Computed properties of IrIn2 (Fm-3m)

The starting structure is a calculated one from the Alexandria database (agm002154728).

r2SCAN: meta-GGA DFT (our DFT code), gave the structure
HSE06: hybrid DFT (our DFT code), at the r2SCAN geometry
PBEsol: plane-wave DFT (our DFT code), relaxed for itself
PET-OMat-S: machine-learned potential, relaxed for itself

Computing times, on virtual CPUs of a shared AMD EPYC server
Method | k-points | One run
r2SCAN (our DFT code) | 11×11×11 | 25 s on 1 CPU
r2SCAN (VASP) | 11×11×11 | not given
PBEsol (our DFT code) | 11×11×11 | 23 s on 1 CPU
v2-sregTM (VASP) | 11×11×11 | not given
r2SCAN (our DFT code, second run) | 11×11×11 | 15 s on 1 CPU
HSE06 (our DFT code) | 10×10×10 | 69 s on 6 CPUs
PET-OMat-S | n/a | under 1 s on 1 CPU
One run is the wall time to compute the 3-atom cell from scratch, at fixed geometry with those k-points, plus any analysis of its bands, orbitals and charges, which differs between methods.

The Fermi velocity is from interpolated bands, which at times puts it 10 to 20% too low. HSE06 tends to make a metal's bands too wide and its moments too large, so a GGA is often nearer to measurement. The density of states is a broadened average over interpolated bands, and can be 20% or more from the value at the Fermi level itself.

data_IrIn2
_symmetry_space_group_name_H-M 'Fm-3m'
_symmetry_Int_Tables_number 225
_cell_length_a 6.353
_cell_length_b 6.353
_cell_length_c 6.353
_cell_angle_alpha 90
_cell_angle_beta 90
_cell_angle_gamma 90
loop_
_atom_site_label
_atom_site_fract_x
_atom_site_fract_y
_atom_site_fract_z
In1 0.25 0.25 0.25
Ir1 0 0 0

Property | r2SCAN | HSE06 | PBEsol | PET-OMat-S
Formation energy (eV/atom) | −0.278 | n/a | −0.143 | −0.185
Volume per atom (Å³) | 21.36 | n/a | 21.06 | 22.08
Bulk modulus (GPa) | n/a | n/a | 121 | 101
Density of states at E_F (states/eV per atom) | 0.47 | 0.42 | 0.49 | n/a
Shear modulus (GPa) | n/a | n/a | 35 | 19
Debye temperature from elasticity (K) | n/a | n/a | 216 | 160
Highest phonon at Γ (cm⁻¹) | n/a | n/a | 150 | 137
Mean Fermi velocity (10⁵ m/s) | 8.6 | 9.9 | 8.2 | n/a

It has no band gap in r2SCAN, and the states at the Fermi level are mainly In p and Ir d. It has none in HSE06 either.

At 0 K, PBEsol finds no imaginary vibration at the zone centre.